Relaxed structures: TaNb2Mo5

Biaxial strain was applied to TaNb2Mo5 in the (001) plane. Positive strain is tensile. The atoms and the rest of the lattice relaxed, so that the only stress is the imposed one.

TaNb2Mo5 (I4/mmm), relaxed in LDA (GPAW):
{"group": "I4/mmm", "cell": {"a": 4.459, "c": 12.618}, "sites": [["Mo", "2b", 0, 0, 0.5], ["Mo", "8g", 0, 0.5, 0.124], ["Nb", "4e", 0, 0, 0.2494], ["Ta", "2a", 0, 0, 0]]}

TaNb2Mo5 (I4/mmm), relaxed in MS0 (VASP):
{"group": "I4/mmm", "cell": {"a": 4.513, "c": 12.766}, "sites": [["Mo", "2b", 0, 0, 0.5], ["Mo", "8g", 0, 0.5, 0.1236], ["Nb", "4e", 0, 0, 0.2491], ["Ta", "2a", 0, 0, 0]]}

TaNb2Mo5 (I4/mmm), relaxed in HSE12+SOC (our DFT code):
{"group": "I4/mmm", "cell": {"a": 4.506, "c": 12.741}, "sites": [["Mo", "2b", 0, 0, 0.5], ["Mo", "8g", 0, 0.5, 0.1236], ["Nb", "4e", 0, 0, 0.2487], ["Ta", "2a", 0, 0, 0]]}

TaNb2Mo5 (I4/mmm), relaxed in rev-vdW-DF2 (CP2K):
{"group": "I4/mmm", "cell": {"a": 4.535, "c": 12.833}, "sites": [["Mo", "2b", 0, 0, 0.5], ["Mo", "8g", 0, 0.5, 0.1237], ["Nb", "4e", 0, 0, 0.2492], ["Ta", "2a", 0, 0, 0]]}

TaNb2Mo5 (I4/mmm), -0.5% biaxial strain in the (001) plane, relaxed in r2SCAN (our DFT code):
{"group": "I4/mmm", "cell": {"a": 4.505, "c": 12.856}, "sites": [["Mo", "2b", 0, 0, 0.5], ["Mo", "8g", 0, 0.5, 0.1237], ["Nb", "4e", 0, 0, 0.249], ["Ta", "2a", 0, 0, 0]]}

TaNb2Mo5 (I4/mmm), -0.5% biaxial strain in the (001) plane, relaxed in PBEsol (our DFT code):
{"group": "I4/mmm", "cell": {"a": 4.472, "c": 12.766}, "sites": [["Mo", "2b", 0, 0, 0.5], ["Mo", "8g", 0, 0.5, 0.1239], ["Nb", "4e", 0, 0, 0.2493], ["Ta", "2a", 0, 0, 0]]}

TaNb2Mo5 (I4/mmm), -0.5% biaxial strain in the (001) plane, relaxed in r2SCAN+SOC (our DFT code):
{"group": "I4/mmm", "cell": {"a": 4.505, "c": 12.855}, "sites": [["Mo", "2b", 0, 0, 0.5], ["Mo", "8g", 0, 0.5, 0.1237], ["Nb", "4e", 0, 0, 0.249], ["Ta", "2a", 0, 0, 0]]}

TaNb2Mo5 (I4/mmm), -0.5% biaxial strain in the (001) plane, relaxed in HSE06 (our DFT code):
{"group": "I4/mmm", "cell": {"a": 4.485, "c": 12.789}, "sites": [["Mo", "2b", 0, 0, 0.5], ["Mo", "8g", 0, 0.5, 0.1237], ["Nb", "4e", 0, 0, 0.2488], ["Ta", "2a", 0, 0, 0]]}

TaNb2Mo5 (I4/mmm), -0.5% biaxial strain in the (001) plane, relaxed in HSE12+SOC (our DFT code):
{"group": "I4/mmm", "cell": {"a": 4.483, "c": 12.783}, "sites": [["Mo", "2b", 0, 0, 0.5], ["Mo", "8g", 0, 0.5, 0.1236], ["Nb", "4e", 0, 0, 0.2487], ["Ta", "2a", 0, 0, 0]]}

TaNb2Mo5 (I4/mmm), -0.5% biaxial strain in the (001) plane, relaxed in rev-vdW-DF2 (CP2K):
{"group": "I4/mmm", "cell": {"a": 4.513, "c": 12.881}, "sites": [["Mo", "2b", 0, 0, 0.5], ["Mo", "8g", 0, 0.5, 0.1237], ["Nb", "4e", 0, 0, 0.2491], ["Ta", "2a", 0, 0, 0]]}

TaNb2Mo5 (I4/mmm), -1% biaxial strain in the (001) plane, relaxed in r2SCAN (our DFT code):
{"group": "I4/mmm", "cell": {"a": 4.482, "c": 12.904}, "sites": [["Mo", "2b", 0, 0, 0.5], ["Mo", "8g", 0, 0.5, 0.1237], ["Nb", "4e", 0, 0, 0.249], ["Ta", "2a", 0, 0, 0]]}

TaNb2Mo5 (I4/mmm), -1% biaxial strain in the (001) plane, relaxed in PBEsol (our DFT code):
{"group": "I4/mmm", "cell": {"a": 4.45, "c": 12.815}, "sites": [["Mo", "2b", 0, 0, 0.5], ["Mo", "8g", 0, 0.5, 0.1239], ["Nb", "4e", 0, 0, 0.2493], ["Ta", "2a", 0, 0, 0]]}

TaNb2Mo5 (I4/mmm), -1% biaxial strain in the (001) plane, relaxed in r2SCAN+SOC (our DFT code):
{"group": "I4/mmm", "cell": {"a": 4.482, "c": 12.903}, "sites": [["Mo", "2b", 0, 0, 0.5], ["Mo", "8g", 0, 0.5, 0.1237], ["Nb", "4e", 0, 0, 0.249], ["Ta", "2a", 0, 0, 0]]}

TaNb2Mo5 (I4/mmm), -1% biaxial strain in the (001) plane, relaxed in HSE06 (our DFT code):
{"group": "I4/mmm", "cell": {"a": 4.462, "c": 12.83}, "sites": [["Mo", "2b", 0, 0, 0.5], ["Mo", "8g", 0, 0.5, 0.1237], ["Nb", "4e", 0, 0, 0.2487], ["Ta", "2a", 0, 0, 0]]}

TaNb2Mo5 (I4/mmm), -1% biaxial strain in the (001) plane, relaxed in HSE12+SOC (our DFT code):
{"group": "I4/mmm", "cell": {"a": 4.461, "c": 12.827}, "sites": [["Mo", "2b", 0, 0, 0.5], ["Mo", "8g", 0, 0.5, 0.1236], ["Nb", "4e", 0, 0, 0.2487], ["Ta", "2a", 0, 0, 0]]}

TaNb2Mo5 (I4/mmm), -1% biaxial strain in the (001) plane, relaxed in rev-vdW-DF2 (CP2K):
{"group": "I4/mmm", "cell": {"a": 4.49, "c": 12.93}, "sites": [["Mo", "2b", 0, 0, 0.5], ["Mo", "8g", 0, 0.5, 0.1237], ["Nb", "4e", 0, 0, 0.2491], ["Ta", "2a", 0, 0, 0]]}

TaNb2Mo5 (I4/mmm), -1.5% biaxial strain in the (001) plane, relaxed in r2SCAN (our DFT code):
{"group": "I4/mmm", "cell": {"a": 4.459, "c": 12.954}, "sites": [["Mo", "2b", 0, 0, 0.5], ["Mo", "8g", 0, 0.5, 0.1237], ["Nb", "4e", 0, 0, 0.249], ["Ta", "2a", 0, 0, 0]]}

TaNb2Mo5 (I4/mmm), -1.5% biaxial strain in the (001) plane, relaxed in PBEsol (our DFT code):
{"group": "I4/mmm", "cell": {"a": 4.427, "c": 12.866}, "sites": [["Mo", "2b", 0, 0, 0.5], ["Mo", "8g", 0, 0.5, 0.1239], ["Nb", "4e", 0, 0, 0.2492], ["Ta", "2a", 0, 0, 0]]}

TaNb2Mo5 (I4/mmm), -1.5% biaxial strain in the (001) plane, relaxed in LDA (GPAW):
{"group": "I4/mmm", "cell": {"a": 4.393, "c": 12.76}, "sites": [["Mo", "2b", 0, 0, 0.5], ["Mo", "8g", 0, 0.5, 0.124], ["Nb", "4e", 0, 0, 0.2494], ["Ta", "2a", 0, 0, 0]]}

TaNb2Mo5 (I4/mmm), -1.5% biaxial strain in the (001) plane, relaxed in MS0 (VASP):
{"group": "I4/mmm", "cell": {"a": 4.445, "c": 12.909}, "sites": [["Mo", "2b", 0, 0, 0.5], ["Mo", "8g", 0, 0.5, 0.1236], ["Nb", "4e", 0, 0, 0.249], ["Ta", "2a", 0, 0, 0]]}

TaNb2Mo5 (I4/mmm), -1.5% biaxial strain in the (001) plane, relaxed in r2SCAN+SOC (our DFT code):
{"group": "I4/mmm", "cell": {"a": 4.46, "c": 12.953}, "sites": [["Mo", "2b", 0, 0, 0.5], ["Mo", "8g", 0, 0.5, 0.1237], ["Nb", "4e", 0, 0, 0.249], ["Ta", "2a", 0, 0, 0]]}

TaNb2Mo5 (I4/mmm), -1.5% biaxial strain in the (001) plane, relaxed in HSE06 (our DFT code):
{"group": "I4/mmm", "cell": {"a": 4.439, "c": 12.875}, "sites": [["Mo", "2b", 0, 0, 0.5], ["Mo", "8g", 0, 0.5, 0.1237], ["Nb", "4e", 0, 0, 0.2487], ["Ta", "2a", 0, 0, 0]]}

TaNb2Mo5 (I4/mmm), -1.5% biaxial strain in the (001) plane, relaxed in HSE12+SOC (our DFT code):
{"group": "I4/mmm", "cell": {"a": 4.438, "c": 12.872}, "sites": [["Mo", "2b", 0, 0, 0.5], ["Mo", "8g", 0, 0.5, 0.1236], ["Nb", "4e", 0, 0, 0.2486], ["Ta", "2a", 0, 0, 0]]}

TaNb2Mo5 (I4/mmm), -1.5% biaxial strain in the (001) plane, relaxed in rev-vdW-DF2 (CP2K):
{"group": "I4/mmm", "cell": {"a": 4.467, "c": 12.98}, "sites": [["Mo", "2b", 0, 0, 0.5], ["Mo", "8g", 0, 0.5, 0.1237], ["Nb", "4e", 0, 0, 0.2491], ["Ta", "2a", 0, 0, 0]]}

TaNb2Mo5 (I4/mmm), -1.5% biaxial strain in the (001) plane, other dimensions held, relaxed in r2SCAN (our DFT code):
{"group": "I4/mmm", "cell": {"a": 4.459, "c": 12.809}, "sites": [["Mo", "2b", 0, 0, 0.5], ["Mo", "8g", 0, 0.5, 0.1238], ["Nb", "4e", 0, 0, 0.2491], ["Ta", "2a", 0, 0, 0]]}

TaNb2Mo5 (I4/mmm), -1.5% biaxial strain in the (001) plane, other dimensions held, relaxed in PBEsol (our DFT code):
{"group": "I4/mmm", "cell": {"a": 4.427, "c": 12.718}, "sites": [["Mo", "2b", 0, 0, 0.5], ["Mo", "8g", 0, 0.5, 0.124], ["Nb", "4e", 0, 0, 0.2493], ["Ta", "2a", 0, 0, 0]]}

TaNb2Mo5 (I4/mmm), -1.5% biaxial strain in the (001) plane, other dimensions held, relaxed in r2SCAN+SOC (our DFT code):
{"group": "I4/mmm", "cell": {"a": 4.46, "c": 12.808}, "sites": [["Mo", "2b", 0, 0, 0.5], ["Mo", "8g", 0, 0.5, 0.1238], ["Nb", "4e", 0, 0, 0.2491], ["Ta", "2a", 0, 0, 0]]}

TaNb2Mo5 (I4/mmm), -1.5% biaxial strain in the (001) plane, other dimensions held, relaxed in HSE06 (our DFT code):
{"group": "I4/mmm", "cell": {"a": 4.439, "c": 12.749}, "sites": [["Mo", "2b", 0, 0, 0.5], ["Mo", "8g", 0, 0.5, 0.1238], ["Nb", "4e", 0, 0, 0.2488], ["Ta", "2a", 0, 0, 0]]}

TaNb2Mo5 (I4/mmm), -1.5% biaxial strain in the (001) plane, other dimensions held, relaxed in HSE12+SOC (our DFT code):
{"group": "I4/mmm", "cell": {"a": 4.438, "c": 12.74}, "sites": [["Mo", "2b", 0, 0, 0.5], ["Mo", "8g", 0, 0.5, 0.1237], ["Nb", "4e", 0, 0, 0.2488], ["Ta", "2a", 0, 0, 0]]}

TaNb2Mo5 (I4/mmm), -1.5% biaxial strain in the (001) plane, other dimensions held, relaxed in rev-vdW-DF2 (CP2K):
{"group": "I4/mmm", "cell": {"a": 4.467, "c": 12.834}, "sites": [["Mo", "2b", 0, 0, 0.5], ["Mo", "8g", 0, 0.5, 0.1238], ["Nb", "4e", 0, 0, 0.2492], ["Ta", "2a", 0, 0, 0]]}
